W3VSi8 (C2/m)

W3VSi8 was built from W3MoSi8 (C2/m; itself made from WSi2 by substitution) by replacing Mo by V.

How was it computed?
GPAW relaxed the cell in PBEsol, with GPAW's PBE PAW data sets, plane waves to 500 eV, Gaussian smearing of 0.1 eV. A copy was also relaxed with the machine-learned potential PET-OMat-S.

Computing times, on virtual CPUs of a shared server
Method | k-points | One run
PBEsol (GPAW) | 6×6×8 | 3.3 min on 8 CPUs
LAK (VASP) | 6×6×8 | not given
PET-OMat-S | n/a | under 1 s on 1 CPU
One run is the wall time to compute the 12-atom cell from scratch, at fixed geometry with those k-points, plus any analysis of its bands, orbitals and charges, which differs between methods.

The density of states is a broadened average over interpolated bands, and can be 20% or more from the value at the Fermi level itself.

Where are the atoms?
The crystal is monoclinic (C2/m). Its primitive cell in POSCAR format:
W3VSi8
1.0
3.9034 2.2629 -4.5046
3.9034 2.2629 4.5046
0.0019 -4.5117 0
Si V W
8 1 3
Direct
0.1635 0.1635 0.6627
0.3299 0.3299 0.3288
0.1648 0.6707 0.1644
0.3293 0.8352 0.8356
0.6701 0.6701 0.6712
0.8365 0.8365 0.3373
0.6707 0.1648 0.1644
0.8352 0.3293 0.8356
0 0 0
0 0.5 0.5
0.5 0.5 0
0.5 0 0.5

What does the calculation predict?
Property | Method and value
Formation energy (eV/atom) | PBEsol gives −0.466, PET-OMat-S gives −0.364
Volume per atom (Å³) | PBEsol gives 13.23, PET-OMat-S gives 13.50
Bulk modulus (GPa) | PET-OMat-S gives 203
Density of states within 0.4 eV of E_F (states/eV per atom) | PBEsol gives 0.24

It has no band gap in PBEsol, and the states at the Fermi level are mainly W d and V d.

What is known of its stability?
At 0 K, PET-OMat-S finds no imaginary vibration in a supercell of 24 atoms.